Relaxed structures: GaAlAsP

In GaAlAsP, one As atom in 8 was replaced by Ge, Sn or Te. All runs used one cell of 32 atoms, in which the atoms and the lattice relaxed.

Ge substituting for As in GaAlAsP (I212121), 1 in 8, spin-polarized, relaxed in PBE:
32
Lattice="7.9247 -0.001 0 -0.001 7.9332 0 -3.9618 -3.9661 11.3215" pbc="T T T"
Al 7.859 3.915 0.021
Al 4.027 4.016 0.021
P 1.981 0 1.373
As 5.943 -0.001 1.409
As 1.981 3.966 1.406
P 5.943 3.966 1.444
Ga 2.027 1.918 2.804
Ga 5.896 2.022 2.843
Ga 5.989 5.91 2.843
Ga 1.935 6.015 2.804
P 3.946 1.969 4.238
P 0.015 5.963 4.238
As 0.014 1.969 4.251
As 3.947 5.963 4.251
Al 3.905 3.912 5.624
Al 0.057 4.02 5.624
Al -0.055 -0.055 5.673
Al 4.017 0.054 5.673
P -1.981 0 7.086
As 1.981 0 7.067
Ge -1.982 3.967 7.057
P 1.981 3.966 7.082
Ga -2.034 -1.968 8.503
Ga 2.029 -2.026 8.493
Ga -1.928 1.968 8.503
Ga 1.934 2.025 8.493
As 0.005 -1.971 9.926
P 3.954 -1.969 9.924
P 0.009 1.969 9.924
As 3.957 1.971 9.926
Al -3.923 -3.914 11.309
Al -0.04 3.915 11.309

Sn substituting for As in GaAlAsP (I212121), 1 in 8, relaxed in PBE:
32
Lattice="7.9623 -0.0003 0 -0.0003 7.9674 0 -3.981 -3.9836 11.3767" pbc="T T T"
Al 7.875 3.935 0.059
Al 4.068 4.032 0.059
P 1.991 0 1.329
As 5.972 0 1.418
As 1.99 3.984 1.411
P 5.972 3.983 1.495
Ga 2.034 1.9 2.777
Ga 1.947 6.067 2.777
Ga 5.923 2.023 2.867
Ga 6.02 5.944 2.867
As 0.034 1.956 4.246
P 3.941 1.951 4.232
P 0.04 6.016 4.232
As 3.947 6.011 4.246
Al 3.817 3.925 5.557
Al 0.164 4.042 5.557
Al -0.046 -0.054 5.704
Al 4.027 0.054 5.704
P -1.991 0 7.122
As 1.991 0 7.101
Sn -1.991 3.984 7.083
P 1.99 3.984 7.122
Ga 2.038 -2.022 8.534
Ga 1.943 2.021 8.534
Ga -2.045 -1.884 8.64
Ga -1.936 1.884 8.64
As 0.03 -1.962 10.001
P 3.946 -1.956 10
P 0.035 1.956 10
As 3.951 1.962 10.001
Al -3.954 -3.93 11.356
Al -0.027 3.93 11.356

Te substituting for As in GaAlAsP (I212121), 1 in 8, relaxed in PBE:
32
Lattice="8.0229 -0.0003 0 -0.0003 8.0204 0 -4.0113 -4.0101 11.236" pbc="T T T"
Al 0.049 0.058 0.004
Al 7.951 3.956 0.033
Al 4.083 4.064 0.033
Al 3.962 7.962 0.004
P 2.006 0 1.367
As 6.017 0 1.387
As 2.006 4.01 1.383
P 6.017 4.01 1.424
Ga 2.054 1.943 2.774
Ga 5.965 2.049 2.804
Ga 6.069 5.971 2.804
Ga 1.958 6.077 2.774
As 0.009 1.98 4.201
P 3.998 1.981 4.196
P 0.013 6.04 4.196
As 4.003 6.04 4.201
Al 3.805 3.956 5.491
Al 0.206 4.064 5.491
Al -0.035 -0.055 5.617
Al 4.046 0.055 5.617
P -2.006 0 6.988
As 2.006 0 7.005
Te -2.006 4.01 7.017
P 2.006 4.01 7.032
Ga 2.056 -2.035 8.418
Ga 1.955 2.035 8.418
Ga -2.052 -1.778 8.573
Ga -1.959 1.778 8.573
As 0.035 -1.997 9.875
P 3.979 -1.992 9.864
P 0.032 1.992 9.864
As 3.976 1.997 9.875
